Relaxed structures: B4P3As

A uniaxial stress strained B4P3As along [001]. Positive strain is tensile. The atoms and the rest of the lattice relaxed, so that the only stress is the imposed one.

B4P3As (I-42m), -1% uniaxial strain along [001], relaxed in PBEsol (VASP):
{"group": "I-42m", "cell": {"a": 4.593, "c": 9.072}, "sites": [["As", "2b", 0, 0, 0.5], ["B", "8i", 0.2404, 0.2404, 0.1283], ["P", "2a", 0, 0, 0], ["P", "4d", 0, 0.5, 0.25]]}

B4P3As (I-42m), -2% uniaxial strain along [001], relaxed in PBEsol (VASP):
{"group": "I-42m", "cell": {"a": 4.603, "c": 8.98}, "sites": [["As", "2b", 0, 0, 0.5], ["B", "8i", 0.2404, 0.2404, 0.1284], ["P", "2a", 0, 0, 0], ["P", "4d", 0, 0.5, 0.25]]}

B4P3As (I-42m), -3% uniaxial strain along [001], relaxed in PBEsol (VASP):
{"group": "I-42m", "cell": {"a": 4.613, "c": 8.889}, "sites": [["As", "2b", 0, 0, 0.5], ["B", "8i", 0.2404, 0.2404, 0.1284], ["P", "2a", 0, 0, 0], ["P", "4d", 0, 0.5, 0.25]]}

B4P3As (I-42m), -3% uniaxial strain along [001], other dimensions held, relaxed in PBEsol (VASP):
{"group": "I-42m", "cell": {"a": 4.584, "c": 8.889}, "sites": [["As", "2b", 0, 0, 0.5], ["B", "8i", 0.2404, 0.2404, 0.1284], ["P", "2a", 0, 0, 0], ["P", "4d", 0, 0.5, 0.25]]}
